Relaxed structures: VB2

Biaxial strain was applied to VB2 in the (0001) plane. Positive strain is tensile. The atoms and the rest of the lattice relaxed, so that the only stress is the imposed one.

VB2 (P6/mmm), -0.8% biaxial strain in the (0001) plane, relaxed in r2SCAN (VASP):
{"group": "P6/mmm", "cell": {"a": 2.963, "c": 3.03}, "sites": [["B", "2d", "1/3", "2/3", 0.5], ["V", "1a", 0, 0, 0]]}

VB2 (P6/mmm), -0.8% biaxial strain in the (0001) plane, relaxed in PBEsol (Quantum ESPRESSO):
{"group": "P6/mmm", "cell": {"a": 2.957, "c": 3.0}, "sites": [["B", "2d", "1/3", "2/3", 0.5], ["V", "1a", 0, 0, 0]]}

VB2 (P6/mmm), -0.8% biaxial strain in the (0001) plane, relaxed in LAK (VASP):
{"group": "P6/mmm", "cell": {"a": 2.973, "c": 3.061}, "sites": [["B", "2d", "1/3", "2/3", 0.5], ["V", "1a", 0, 0, 0]]}

VB2 (P6/mmm), -0.8% biaxial strain in the (0001) plane, relaxed in LDA (CP2K):
{"group": "P6/mmm", "cell": {"a": 2.931, "c": 2.978}, "sites": [["B", "2d", "1/3", "2/3", 0.5], ["V", "1a", 0, 0, 0]]}

VB2 (P6/mmm), -1.6% biaxial strain in the (0001) plane, relaxed in r2SCAN (VASP):
{"group": "P6/mmm", "cell": {"a": 2.939, "c": 3.041}, "sites": [["B", "2d", "1/3", "2/3", 0.5], ["V", "1a", 0, 0, 0]]}

VB2 (P6/mmm), -1.6% biaxial strain in the (0001) plane, relaxed in PBEsol (Quantum ESPRESSO):
{"group": "P6/mmm", "cell": {"a": 2.934, "c": 3.013}, "sites": [["B", "2d", "1/3", "2/3", 0.5], ["V", "1a", 0, 0, 0]]}

VB2 (P6/mmm), -1.6% biaxial strain in the (0001) plane, relaxed in LAK (VASP):
{"group": "P6/mmm", "cell": {"a": 2.949, "c": 3.076}, "sites": [["B", "2d", "1/3", "2/3", 0.5], ["V", "1a", 0, 0, 0]]}

VB2 (P6/mmm), -1.6% biaxial strain in the (0001) plane, relaxed in LDA (CP2K):
{"group": "P6/mmm", "cell": {"a": 2.908, "c": 2.991}, "sites": [["B", "2d", "1/3", "2/3", 0.5], ["V", "1a", 0, 0, 0]]}

VB2 (P6/mmm), -2.4% biaxial strain in the (0001) plane, relaxed in r2SCAN (VASP):
{"group": "P6/mmm", "cell": {"a": 2.915, "c": 3.054}, "sites": [["B", "2d", "1/3", "2/3", 0.5], ["V", "1a", 0, 0, 0]]}

VB2 (P6/mmm), -2.4% biaxial strain in the (0001) plane, relaxed in PBEsol (Quantum ESPRESSO):
{"group": "P6/mmm", "cell": {"a": 2.91, "c": 3.026}, "sites": [["B", "2d", "1/3", "2/3", 0.5], ["V", "1a", 0, 0, 0]]}

VB2 (P6/mmm), -2.4% biaxial strain in the (0001) plane, relaxed in WC (GPAW):
{"group": "P6/mmm", "cell": {"a": 2.914, "c": 3.049}, "sites": [["B", "2d", "1/3", "2/3", 0.5], ["V", "1a", 0, 0, 0]]}

VB2 (P6/mmm), -2.4% biaxial strain in the (0001) plane, relaxed in LAK (VASP):
{"group": "P6/mmm", "cell": {"a": 2.925, "c": 3.088}, "sites": [["B", "2d", "1/3", "2/3", 0.5], ["V", "1a", 0, 0, 0]]}

VB2 (P6/mmm), -2.4% biaxial strain in the (0001) plane, relaxed in LDA (CP2K):
{"group": "P6/mmm", "cell": {"a": 2.884, "c": 3.005}, "sites": [["B", "2d", "1/3", "2/3", 0.5], ["V", "1a", 0, 0, 0]]}

VB2 (P6/mmm), -2.4% biaxial strain in the (0001) plane, other dimensions held, relaxed in r2SCAN (VASP):
{"group": "P6/mmm", "cell": {"a": 2.915, "c": 3.018}, "sites": [["B", "2d", "1/3", "2/3", 0.5], ["V", "1a", 0, 0, 0]]}

VB2 (P6/mmm), -2.4% biaxial strain in the (0001) plane, other dimensions held, relaxed in PBEsol (Quantum ESPRESSO):
{"group": "P6/mmm", "cell": {"a": 2.91, "c": 2.988}, "sites": [["B", "2d", "1/3", "2/3", 0.5], ["V", "1a", 0, 0, 0]]}

VB2 (P6/mmm), -2.4% biaxial strain in the (0001) plane, other dimensions held, relaxed in LAK (VASP):
{"group": "P6/mmm", "cell": {"a": 2.925, "c": 3.05}, "sites": [["B", "2d", "1/3", "2/3", 0.5], ["V", "1a", 0, 0, 0]]}

VB2 (P6/mmm), -2.4% biaxial strain in the (0001) plane, other dimensions held, relaxed in LDA (CP2K):
{"group": "P6/mmm", "cell": {"a": 2.884, "c": 2.966}, "sites": [["B", "2d", "1/3", "2/3", 0.5], ["V", "1a", 0, 0, 0]]}
